Relaxed structures: NbWSSe3

In NbWSSe3, every W atom was replaced by Mo, Sn or Re. Each began in the structure of NbWSSe3, and the atoms and the lattice relaxed within its symmetry.

NbReSSe3 (P3m1), unstable to distortion according to a learned potential, relaxed in rev-vdW-DF2 (VASP):
{"group": "P3m1", "cell": {"a": 3.378, "c": 12.351}, "sites": [["Nb", "1b", "1/3", "2/3", 0.7502], ["Re", "1c", "2/3", "1/3", 0.2441], ["S", "1b", "1/3", "2/3", 0.1295], ["Se", "1b", "1/3", "2/3", 0.3759], ["Se", "1c", "2/3", "1/3", 0.612], ["Se", "1c", "2/3", "1/3", 0.8883]]}
